Crystal record: Sc9W4Co (P63/mmc)

The starting structure is that of Hf9Re4Ni (P63/mmc), with Ni replaced by Co, Re replaced by W, and Hf replaced by Sc.

VASP relaxed the atoms and the lattice in PBE, with PBE PAW potentials (Sc_sv, Co, W_sv), a 520 eV cutoff, Gaussian smearing of 0.1 eV and 4×4×3 k-points along the computed cell's own vectors. The spins are collinear and spin–orbit coupling is left out, so no moment has an orbital part. An atom's moment is the part within a sphere round it, so the atoms' moments needn't add up to the cell's.

Computing times, on virtual CPUs of a shared Intel Xeon server
Method | k-points | Work | Runs | Total CPU time
PBE (VASP) | 4×4×3 | 1 cell of 28 atoms, relaxed | 4 | 4.9 h
A total includes any relaxation, mostly from another method's geometry, and further runs for band edges, spin states, other properties or references, whose cells and meshes can differ.

The PBE formation energy is against the pure elements, each relaxed by the same method, and has no fitted corrections. In a test on known compounds, such values lay typically 0.05 eV per atom from measured enthalpies, and over 0.18 in one case of ten.

Net spin moment of the 28-atom cell: PBE gives 0.01 μB
Formation energy: PBE gives 0.054 eV/atom
Volume: PBE gives 20.44 Å³ per atom

In PBE the state given has no atom with a moment of 0.1 μB or more, and no gap or one of under 0.1 eV. Its spins started with sizes of 2.5 μB on Co. The crystal was first relaxed from a start with parallel spins, and one other pattern of signs was then tried at that geometry. That ended with much the same moments as the first. An order that wasn't tried may lie lower. The relaxation kept the symmetry of the atoms and their starting spins. Any distortions of under 0.02 Å were then averaged out.

As the formation energy is positive, the crystal is unstable against its elements in this method.

The crystal is hexagonal (P63/mmc). Its 28-atom cell in JSON:
{"lattice_angstrom": [[8.8501, 0.0, 0.0], [-4.425, 7.6644, 0.0], [0.0, 0.0, 8.4395]], "species": ["Sc", "Sc", "Sc", "Sc", "Sc", "Sc", "Sc", "Sc", "Sc", "Sc", "Sc", "Sc", "Sc", "Sc", "Sc", "Sc", "Sc", "Sc", "Co", "Co", "W", "W", "W", "W", "W", "W", "W", "W"], "fractional": [[0.1998, 0.8002, 0.4392], [0.1998, 0.3997, 0.4392], [0.6003, 0.8002, 0.4392], [0.8002, 0.1998, 0.5608], [0.8002, 0.6003, 0.5608], [0.3997, 0.1998, 0.5608], [0.8002, 0.1998, 0.9392], [0.8002, 0.6003, 0.9392], [0.3997, 0.1998, 0.9392], [0.1998, 0.8002, 0.0608], [0.1998, 0.3997, 0.0608], [0.6003, 0.8002, 0.0608], [0.5409, 0.4591, 0.25], [0.5409, 0.0817, 0.25], [0.9183, 0.4591, 0.25], [0.4591, 0.5409, 0.75], [0.4591, 0.9183, 0.75], [0.0817, 0.5409, 0.75], [0.3333, 0.6667, 0.25], [0.6667, 0.3333, 0.75], [0.8903, 0.1097, 0.25], [0.8903, 0.7807, 0.25], [0.2193, 0.1097, 0.25], [0.1097, 0.8903, 0.75], [0.1097, 0.2193, 0.75], [0.7807, 0.8903, 0.75], [0.0, 0.0, 0.5], [0.0, 0.0, 0.0]]}

Spin moments in μB, in the same order of atoms:
PBE: 0.00 0.00 0.00 0.00 0.00 0.00 0.00 0.00 0.00 0.00 0.00 0.00 0.00 0.00 0.00 0.00 0.00 0.00 0.00 0.00 0.00 0.00 0.00 0.00 0.00 0.00 0.00 0.00